Relaxed structures: HfTiSbP

In HfTiSbP, one P atom in 8 was replaced by C, Cl or As. All runs used one cell of 32 atoms, in which the atoms and the lattice relaxed.

C substituting for P in HfTiSbP (P63mc), 1 in 8, relaxed in PBE:
{"group": "P3m1", "cell": {"a": 7.376, "c": 12.957}, "sites": [["C", "1a", 0, 0, 0.9995], ["Hf", "1b", "1/3", "2/3", 0.6023], ["Hf", "1c", "2/3", "1/3", 0.0997], ["Hf", "3d", 0.1548, 0.3095, 0.095], ["Hf", "3d", 0.3375, 0.1688, 0.6024], ["P", "1a", 0, 0, 0.4932], ["P", "3d", 0.0005, 0.5002, 0.4926], ["P", "3d", 0.5008, 0.0016, 0.9906], ["Sb", "1b", "1/3", "2/3", 0.2507], ["Sb", "1c", "2/3", "1/3", 0.7646], ["Sb", "3d", 0.166, 0.332, 0.757], ["Sb", "3d", 0.3323, 0.1662, 0.2561], ["Ti", "1b", "1/3", "2/3", 0.8993], ["Ti", "1c", "2/3", "1/3", 0.3983], ["Ti", "3d", 0.1684, 0.3368, 0.3979], ["Ti", "3d", 0.2948, 0.1474, 0.906]]}

Cl substituting for P in HfTiSbP (P63mc), 1 in 8, relaxed in PBE:
{"group": "P3m1", "cell": {"a": 7.485, "c": 12.859}, "sites": [["Cl", "1a", 0, 0, 0.9884], ["Hf", "1b", "1/3", "2/3", 0.6012], ["Hf", "1c", "2/3", "1/3", 0.102], ["Hf", "3d", 0.1725, 0.345, 0.1028], ["Hf", "3d", 0.3306, 0.1653, 0.6001], ["P", "1a", 0, 0, 0.4925], ["P", "3d", 0.0005, 0.5002, 0.9942], ["P", "3d", 0.5001, 0.0002, 0.493], ["Sb", "1b", "1/3", "2/3", 0.2582], ["Sb", "1c", "2/3", "1/3", 0.7528], ["Sb", "3d", 0.1661, 0.3323, 0.7577], ["Sb", "3d", 0.3311, 0.1655, 0.2557], ["Ti", "1b", "1/3", "2/3", 0.9], ["Ti", "1c", "2/3", "1/3", 0.3992], ["Ti", "3d", 0.1656, 0.3313, 0.4], ["Ti", "3d", 0.3535, 0.1768, 0.8983]]}

As substituting for P in HfTiSbP (P63mc), 1 in 8, relaxed in PBE:
{"group": "P3m1", "cell": {"a": 7.482, "c": 12.923}, "sites": [["As", "1a", 0, 0, 0.9891], ["Hf", "1b", "1/3", "2/3", 0.6012], ["Hf", "1c", "2/3", "1/3", 0.1021], ["Hf", "3d", 0.1703, 0.3406, 0.1034], ["Hf", "3d", 0.3311, 0.1656, 0.6006], ["P", "1a", 0, 0, 0.4924], ["P", "3d", 0.0004, 0.5002, 0.9939], ["P", "3d", 0.5, 0.0001, 0.4931], ["Sb", "1b", "1/3", "2/3", 0.2592], ["Sb", "1c", "2/3", "1/3", 0.7525], ["Sb", "3d", 0.1666, 0.3331, 0.757], ["Sb", "3d", 0.3332, 0.1666, 0.2571], ["Ti", "1b", "1/3", "2/3", 0.8991], ["Ti", "1c", "2/3", "1/3", 0.3994], ["Ti", "3d", 0.1662, 0.3325, 0.3997], ["Ti", "3d", 0.3487, 0.1744, 0.8969]]}
